Ni21B6Pb2 (Fm-3m)

The starting structure is that of Ni21Ga2B6 (Fm-3m), with Ga replaced by Pb.

VASP relaxed the atoms and the lattice in PBE, with PBE PAW potentials (B, Ni_pv, Pb_d), a 520 eV cutoff, Gaussian smearing of 0.1 eV and 4×4×4 k-points along the computed cell's own vectors. The spins are collinear and spin–orbit coupling is left out, so no moment has an orbital part. An atom's moment is the part within a sphere round it, so the atoms' moments needn't add up to the cell's.

Computing times, on virtual CPUs of a shared Intel Xeon server
Method | k-points | Work | Runs | Total CPU time
PBE (VASP) | 4×4×4 | 1 cell of 29 atoms, relaxed | 2 | 95 min
A total includes any relaxation, mostly from another method's geometry, and further runs for band edges, spin states, other properties or references, whose cells and meshes can differ.

The PBE formation energy is against the pure elements, each relaxed by the same method, and has no fitted corrections. In a test on known compounds, such values lay typically 0.05 eV per atom from measured enthalpies, and over 0.18 in one case of ten. It doesn't show whether the crystal is stable against other compounds.

The crystal is cubic, Fm-3m (No. 225), with a = 10.639 Å. These and the sites are of the conventional cell, and the computed one has 29 atoms.

Element | Site | Position | Spin moment in PBE (μB)
B | 24e | 0, 0, 0.2722 | 0.00
Ni | 4a | 0, 0, 0 | 0.23
Ni | 32f | 0.1134, 0.1134, 0.3866 | 0.00
Ni | 48h | 0, 0.1674, 0.1674 | 0.03
Pb | 8c | 1/4, 1/4, 1/4 | 0.00

Property | Method and value
Net spin moment of the 29-atom cell | PBE gives 0.60 μB
Formation energy | PBE gives −0.185 eV/atom
Volume | PBE gives 10.38 Å³ per atom

In PBE the state given has parallel spins, and no gap or one of under 0.1 eV. Its spins started with sizes of 1.5 μB on Ni. The crystal was relaxed from a start with parallel spins. No other order was tried, so the true one is left open. The relaxation kept the symmetry of the atoms and their starting spins. Any distortions of under 0.02 Å were then averaged out.